Relaxed structures: BaTiO3

The amount of Nb in strained BaTiO3 was varied, by putting it in place of one Ti atom in cells of 40 and 20 atoms. In each cell the atoms and the lattice normal to the strained plane relaxed.

BaTiO3 (Pmm2), under -1% of biaxial strain in the (100) plane, relaxed in PBEsol:
{"group": "Pmm2", "cell": {"a": 3.916, "b": 3.982, "c": 4.003}, "sites": [["Ba", "1d", 0.5, 0.5, 0.4198], ["O", "1a", 0, 0, 0.4432], ["O", "1b", 0, 0.5, 0.9337], ["O", "1c", 0.5, 0, 0.9371], ["Ti", "1a", 0, 0, 0.9062]]}

BaTiO3 (Pmm2), under -1% of biaxial strain in the (100) plane, relaxed in r2SCAN:
{"group": "Pmm2", "cell": {"a": 3.916, "b": 4.027, "c": 4.003}, "sites": [["Ba", "1d", 0.5, 0.5, 0.4205], ["O", "1a", 0, 0, 0.444], ["O", "1b", 0, 0.5, 0.9323], ["O", "1c", 0.5, 0, 0.9372], ["Ti", "1a", 0, 0, 0.906]]}

Nb substituting for Ti in BaTiO3 (Pmm2), under -1% of biaxial strain in the (100) plane, 25% Nb, spin-polarized, relaxed in PBEsol:
{"group": "Immm", "cell": {"a": 7.832, "b": 8.007, "c": 8.052}, "sites": [["Ba", "8k", 0.25, 0.25, 0.25], ["Nb", "2c", 0, 0, 0.5], ["O", "4e", 0.25, 0, 0], ["O", "4f", 0.2489, 0.5, 0], ["O", "4g", 0, 0.2499, 0], ["O", "4h", 0, 0.2499, 0.5], ["O", "4i", 0, 0, 0.2504], ["O", "4j", 0, 0.5, 0.2501], ["Ti", "2a", 0, 0, 0], ["Ti", "2b", 0, 0.5, 0.5], ["Ti", "2d", 0, 0.5, 0]]}

Nb substituting for Ti in BaTiO3 (Pmm2), under -1% of biaxial strain in the (100) plane, 25% Nb, spin-polarized, relaxed in r2SCAN:
{"group": "Immm", "cell": {"a": 7.832, "b": 8.007, "c": 8.146}, "sites": [["Ba", "8k", 0.25, 0.25, 0.25], ["Nb", "2c", 0, 0, 0.5], ["O", "4e", 0.25, 0.5, 0.5], ["O", "4f", 0.249, 0.5, 0], ["O", "4g", 0, 0.25, 0], ["O", "4h", 0, 0.2498, 0.5], ["O", "4i", 0, 0, 0.2512], ["O", "4j", 0, 0.5, 0.2501], ["Ti", "2a", 0, 0, 0], ["Ti", "2b", 0, 0.5, 0.5], ["Ti", "2d", 0, 0.5, 0]]}
